Relaxed structures: Hf5Se4

In Hf5Se4, every Hf atom was replaced by Ti, Zr or Nb. Each began in the structure of Hf5Se4, and the atoms and the lattice relaxed within its symmetry.

Hf5Se4 (I4/m), relaxed in optB88-vdW (VASP):
{"group": "I4/m", "cell": {"a": 10.416, "c": 3.523}, "sites": [["Hf", "2a", 0, 0, 0], ["Hf", "8h", 0.1342, 0.804, 0.5], ["Se", "8h", 0.0512, 0.2781, 0]]}

Hf5Se4 (I4/m), relaxed in TM (VASP):
{"group": "I4/m", "cell": {"a": 10.315, "c": 3.481}, "sites": [["Hf", "2a", 0, 0, 0], ["Hf", "8h", 0.1342, 0.8037, 0.5], ["Se", "8h", 0.0515, 0.277, 0]]}

Hf5Se4 (I4/m), relaxed in r2SCAN+SOC (our DFT code):
{"group": "I4/m", "cell": {"a": 10.409, "c": 3.513}, "sites": [["Hf", "2a", 0, 0, 0], ["Hf", "8h", 0.1341, 0.8028, 0.5], ["Se", "8h", 0.0518, 0.274, 0]]}

Hf5Se4 (I4/m), relaxed in HISS (our DFT code):
{"group": "I4/m", "cell": {"a": 10.427, "c": 3.486}, "sites": [["Hf", "2a", 0, 0, 0], ["Hf", "8h", 0.1344, 0.8017, 0.5], ["Se", "8h", 0.0518, 0.2722, 0]]}

Zr5Se4 (I4/m), relaxed in optB88-vdW (VASP):
{"group": "I4/m", "cell": {"a": 10.435, "c": 3.668}, "sites": [["Se", "8h", 0.0533, 0.2739, 0], ["Zr", "2a", 0, 0, 0], ["Zr", "8h", 0.1325, 0.8049, 0.5]]}

Zr5Se4 (I4/m), relaxed in TM (VASP):
{"group": "I4/m", "cell": {"a": 10.388, "c": 3.62}, "sites": [["Se", "8h", 0.0532, 0.273, 0], ["Zr", "2a", 0, 0, 0], ["Zr", "8h", 0.1328, 0.8043, 0.5]]}

Zr5Se4 (I4/m), relaxed in r2SCAN+SOC (our DFT code):
{"group": "I4/m", "cell": {"a": 10.452, "c": 3.662}, "sites": [["Se", "8h", 0.0547, 0.2702, 0], ["Zr", "2a", 0, 0, 0], ["Zr", "8h", 0.1321, 0.8037, 0.5]]}

Zr5Se4 (I4/m), relaxed in HISS (our DFT code):
{"group": "I4/m", "cell": {"a": 10.412, "c": 3.628}, "sites": [["Se", "8h", 0.055, 0.2688, 0], ["Zr", "2a", 0, 0, 0], ["Zr", "8h", 0.1323, 0.8027, 0.5]]}

Zr5Se4 (I4/m), relaxed in HSE06 (our DFT code):
{"group": "I4/m", "cell": {"a": 10.431, "c": 3.625}, "sites": [["Se", "8h", 0.0549, 0.2695, 0], ["Zr", "2a", 0, 0, 0], ["Zr", "8h", 0.1321, 0.803, 0.5]]}

Nb5Se4 (I4/m), held on the lattice of Hf5Se4, relaxed in r2SCAN (our DFT code):
{"group": "I4/m", "cell": {"a": 10.414, "c": 3.516}, "sites": [["Nb", "2a", 0, 0, 0], ["Nb", "8h", 0.1196, 0.8088, 0.5], ["Se", "8h", 0.0694, 0.2719, 0]]}

Nb5Se4 (I4/m), held on the lattice of Hf5Se4, relaxed in PBEsol (our DFT code):
{"group": "I4/m", "cell": {"a": 10.304, "c": 3.483}, "sites": [["Nb", "2a", 0, 0, 0], ["Nb", "8h", 0.1213, 0.8069, 0.5], ["Se", "8h", 0.0671, 0.2721, 0]]}

Nb5Se4 (I4/m), held on the lattice of Hf5Se4, relaxed in HSE06 (our DFT code):
{"group": "I4/m", "cell": {"a": 10.444, "c": 3.496}, "sites": [["Nb", "2a", 0, 0, 0], ["Nb", "8h", 0.1202, 0.8076, 0.5], ["Se", "8h", 0.0699, 0.27, 0]]}
